SbAlAs2 (Pmn21)

SbAlAs2 was built from InAlAs2 (Pmn21; itself made from InAs by substitution) by replacing In by Sb.

The geometry is from r2SCAN (VASP, 450 eV cutoff) under symmetry constraints. Single-point runs followed with G0W0@PBE (VASP). Values from PBEsol (VASP) follow a separate relaxation.

Computing times, on virtual CPUs of a shared AMD EPYC server
Method | k-points | One run
r2SCAN (VASP) | 6×3×4 | not given
PBEsol (VASP) | 6×3×4 | not given
r2SCAN+D3(BJ) (VASP) | 6×3×4 | not given
PBE0@PBE (GPAW) | 3×2×2 | 82 s on 2 CPUs
G0W0@PBE (VASP) | 3×1×2 | not given
One run is the wall time to compute the 8-atom cell from scratch, at fixed geometry with those k-points, plus any analysis of its bands, orbitals and charges, which differs between methods.

The cell's proportions changed by 37% as it relaxed. The G0W0@PBE k-mesh misses a band edge, which was reached by a step of 0.58 eV along the r2SCAN bands. Spin-orbit coupling is left out of the properties listed below, though the crystal holds Sb.

data_SbAlAs2
_symmetry_space_group_name_H-M 'Pmn21'
_symmetry_Int_Tables_number 31
_cell_length_a 3.954
_cell_length_b 10.62
_cell_length_c 5.5
_cell_angle_alpha 90
_cell_angle_beta 90
_cell_angle_gamma 90
loop_
_atom_site_label
_atom_site_fract_x
_atom_site_fract_y
_atom_site_fract_z
Al1 0 0.3977 0.763
As1 0 0.5926 0.0009
As2 0 0.1899 0.9566
Sb1 0 0.8179 0.7795

Al has 4 As at 2.45 Å; Sb has 3 As at 2.66 to 2.68 Å.

Band gap (eV): r2SCAN gives 0.92, G0W0@PBE gives 1.25, PBEsol gives 0.34
Formation energy (eV/atom): r2SCAN gives −0.229, PBEsol gives −0.082
Volume per atom (Å³): r2SCAN gives 28.87, PBEsol gives 27.05
Harmonic-mean electron mass (m_e): r2SCAN gives 0.189
Harmonic-mean hole mass (m_e): r2SCAN gives 0.45, PBEsol gives 0.41
Highest TO phonon at Γ (cm⁻¹): PBEsol gives 376

In r2SCAN the gap is indirect; the valence edge is mainly As p. The hybrid PBE0@PBE in the program GPAW disagrees on the band gap, giving 1.85 eV.

At 0 K, r2SCAN finds it unstable against strain.